Monoclinic Y2Ag2HfZrS8 from first principles

Y2Ag2HfZrS8 was modelled from YAgZrS4 (Imma) by replacing 50% of the Zr by Ti in an ordered pattern, then replacing Ti by Hf.

We optimised the atoms and lattice with plane-wave HSE06 in VASP, keeping the symmetry. For comparison we relaxed it with r2SCAN (VASP) and the machine-learned potential MACE-MPA-0.

Computing times, on virtual CPUs of a shared Intel Xeon server
Method | k-points | One run
HSE06 (VASP) | 2×2×2 | 7.9 min on 16 CPUs
r2SCAN (VASP) | 5×5×5 | 2.3 min on 12 CPUs
SCAN (VASP) | 5×5×5 | 7.4 min on 4 CPUs
SCAN+rVV10 (VASP) | 5×5×5 | 2.7 min on 16 CPUs
SCAN0 (VASP) | 2×2×2 | 8.9 min on 12 CPUs
MACE-MPA-0 | n/a | under 1 s on 1 CPU
One run is the wall time to compute the 14-atom cell from scratch, at fixed geometry with those k-points, plus any analysis of its bands, orbitals and charges, which differs between methods. Semilocal runs correct the energies, forces and stresses of HSE06 (VASP) and SCAN0 (VASP) for a coarse k-mesh, and a single run's time leaves them out.

The formation energy's elemental references include the S8 molecule. The HSE06 k-mesh is coarse, which can put its gap about 0.05 eV off.

Property | Method and value
Band gap (eV) | HSE06 gives 1.59, r2SCAN gives 0.96
Formation energy (eV/atom) | HSE06 gives −1.640, r2SCAN gives −1.698, MACE-MPA-0 gives −1.449
Volume per atom (Å³) | HSE06 gives 23.57, r2SCAN gives 23.49, MACE-MPA-0 gives 24.00
Bulk modulus (GPa) | MACE-MPA-0 gives 60

In HSE06 the gap is direct; the valence edge is mainly S p and Ag d; the conduction edge is mainly Zr d and Hf d. SCAN0 typically makes a semiconductor's gap 0.7 eV too wide. The hybrid SCAN0 in the program VASP disagrees on the band gap, giving 2.48 eV.

At 0 K, MACE-MPA-0 finds no imaginary vibration at the zone centre.

The crystal is monoclinic (C2/m). Its primitive cell in POSCAR format:
Y2Ag2HfZrS8
1.0
-3.7961 3.9501 5.5157
3.7835 -3.9501 5.507
3.7961 3.9501 -5.5157
S Y Hf Zr Ag
8 2 1 1 2
Direct
0.7764 0.2505 0.5304
0.2236 0.7495 0.4696
0.2201 0.2505 0.9741
0.7799 0.7495 0.0259
0.7709 0.2631 0.9921
0.2291 0.7369 0.0079
0.7694 0.7775 0.5082
0.2306 0.2225 0.4918
0.5 0 0.5
0 0 0
0 0.5 0
0 0 0.5
0.3777 0.6285 0.7508
0.6223 0.3715 0.2492